Relaxed structures: SnVPt2Se8

In SnVPt2Se8, every V atom was replaced by Ti, Nb or Ta. Each began in the structure of SnVPt2Se8, and the atoms and the lattice relaxed within its symmetry.

SnTiPt2Se8 (P2/m), unstable to distortion according to a learned potential, relaxed in rVV10:
{"group": "P2/m", "cell": {"a": 6.557, "b": 3.791, "c": 11.451, "beta": 90.6}, "sites": [["Pt", "1a", 0, 0, 0], ["Pt", "1h", 0.5, 0.5, 0.5], ["Se", "2m", 0.3102, 0, 0.8656], ["Se", "2m", 0.3348, 0, 0.3764], ["Se", "2n", 0.1499, 0.5, 0.1264], ["Se", "2n", 0.1706, 0.5, 0.6254], ["Sn", "1e", 0.5, 0.5, 0], ["Ti", "1c", 0, 0, 0.5]]}

SnNbPt2Se8 (P2/m), unstable to distortion according to a learned potential, relaxed in rVV10:
{"group": "P2/m", "cell": {"a": 6.598, "b": 3.787, "c": 11.548, "beta": 90.15}, "sites": [["Nb", "1c", 0, 0, 0.5], ["Pt", "1a", 0, 0, 0], ["Pt", "1h", 0.5, 0.5, 0.5], ["Se", "2m", 0.3122, 0, 0.1327], ["Se", "2m", 0.3356, 0, 0.6242], ["Se", "2n", 0.1476, 0.5, 0.8748], ["Se", "2n", 0.1733, 0.5, 0.3719], ["Sn", "1e", 0.5, 0.5, 0]]}

SnTaPt2Se8 (P2/m), unstable to distortion according to a learned potential, relaxed in r2SCAN+rVV10:
{"group": "P2/m", "cell": {"a": 6.414, "b": 3.7, "c": 11.908, "beta": 90.11}, "sites": [["Pt", "1a", 0, 0, 0], ["Pt", "1h", 0.5, 0.5, 0.5], ["Se", "2m", 0.3125, 0, 0.873], ["Se", "2m", 0.3358, 0, 0.3808], ["Se", "2n", 0.1485, 0.5, 0.1193], ["Se", "2n", 0.1748, 0.5, 0.6233], ["Sn", "1e", 0.5, 0.5, 0], ["Ta", "1c", 0, 0, 0.5]]}

SnTaPt2Se8 (P2/m), unstable to distortion according to a learned potential, relaxed in rVV10:
{"group": "P2/m", "cell": {"a": 6.572, "b": 3.784, "c": 11.674, "beta": 90.13}, "sites": [["Pt", "1a", 0, 0, 0], ["Pt", "1h", 0.5, 0.5, 0.5], ["Se", "2m", 0.3126, 0, 0.1317], ["Se", "2m", 0.3334, 0, 0.6235], ["Se", "2n", 0.1475, 0.5, 0.8758], ["Se", "2n", 0.1722, 0.5, 0.3732], ["Sn", "1e", 0.5, 0.5, 0], ["Ta", "1c", 0, 0, 0.5]]}
